Relaxed structures: TaPt3

In TaPt3, a fraction x of the Ta atoms was replaced by Mg. Every composition used one cell of 8 atoms with 2 of these sites, and the atoms and the lattice relaxed.

TaPt3 (Fmmm), relaxed in LDA (VASP):
{"group": "Fmmm", "cell": {"a": 5.519, "b": 5.524, "c": 7.972}, "sites": [["Pt", "4b", 0, 0, 0.5], ["Pt", "8f", 0.25, 0.25, 0.25], ["Ta", "4a", 0, 0, 0]]}

TaPt3 (Fmmm), relaxed in vdW-DF2 (VASP):
{"group": "Fmmm", "cell": {"a": 5.764, "b": 5.772, "c": 8.32}, "sites": [["Pt", "4b", 0, 0, 0.5], ["Pt", "8f", 0.25, 0.25, 0.25], ["Ta", "4a", 0, 0, 0]]}

MgTaPt6 (Cmmm), relaxed in PBEsol (our DFT code):
{"group": "Cmmm", "cell": {"a": 5.553, "b": 7.951, "c": 5.537}, "sites": [["Mg", "2a", 0, 0, 0], ["Pt", "2b", 0, 0.5, 0], ["Pt", "2d", 0, 0, 0.5], ["Pt", "8m", 0.25, 0.25, 0.2519], ["Ta", "2c", 0, 0.5, 0.5]]}

MgTaPt6 (Cmmm), relaxed in LDA (VASP):
{"group": "Cmmm", "cell": {"a": 5.527, "b": 7.915, "c": 5.508}, "sites": [["Mg", "2a", 0, 0, 0], ["Pt", "2b", 0, 0.5, 0], ["Pt", "2d", 0, 0, 0.5], ["Pt", "8m", 0.25, 0.25, 0.2516], ["Ta", "2c", 0, 0.5, 0.5]]}

MgTaPt6 (Cmmm), relaxed in vdW-DF2 (VASP):
{"group": "Cmmm", "cell": {"a": 5.794, "b": 8.265, "c": 5.778}, "sites": [["Mg", "2a", 0, 0, 0], ["Pt", "2b", 0, 0.5, 0], ["Pt", "2d", 0, 0, 0.5], ["Pt", "8m", 0.25, 0.25, 0.252], ["Ta", "2c", 0, 0.5, 0.5]]}

MgTaPt6 (Cmmm), relaxed in HSE06 (our DFT code):
{"group": "Cmmm", "cell": {"a": 5.567, "b": 7.972, "c": 5.555}, "sites": [["Mg", "2a", 0, 0, 0], ["Pt", "2b", 0, 0.5, 0], ["Pt", "2d", 0, 0, 0.5], ["Pt", "8m", 0.25, 0.25, 0.2517], ["Ta", "2c", 0, 0.5, 0.5]]}

MgPt3 (Fmmm), relaxed in r2SCAN (our DFT code):
{"group": "Fmmm", "cell": {"a": 5.576, "b": 5.58, "c": 7.903}, "sites": [["Mg", "4a", 0, 0, 0], ["Pt", "4b", 0, 0, 0.5], ["Pt", "8f", 0.25, 0.25, 0.25]]}

MgPt3 (Fmmm), relaxed in PBEsol (our DFT code):
{"group": "Fmmm", "cell": {"a": 5.559, "b": 5.563, "c": 7.836}, "sites": [["Mg", "4a", 0, 0, 0], ["Pt", "4b", 0, 0, 0.5], ["Pt", "8f", 0.25, 0.25, 0.25]]}

MgPt3 (Fmmm), relaxed in vdW-DF2 (VASP):
{"group": "Fmmm", "cell": {"a": 5.786, "b": 5.792, "c": 8.232}, "sites": [["Mg", "4a", 0, 0, 0], ["Pt", "4b", 0, 0, 0.5], ["Pt", "8f", 0.25, 0.25, 0.25]]}

MgPt3 (Fmmm), relaxed in HSE06 (our DFT code):
{"group": "Fmmm", "cell": {"a": 5.574, "b": 5.583, "c": 7.872}, "sites": [["Mg", "4a", 0, 0, 0], ["Pt", "4b", 0, 0, 0.5], ["Pt", "8f", 0.25, 0.25, 0.25]]}
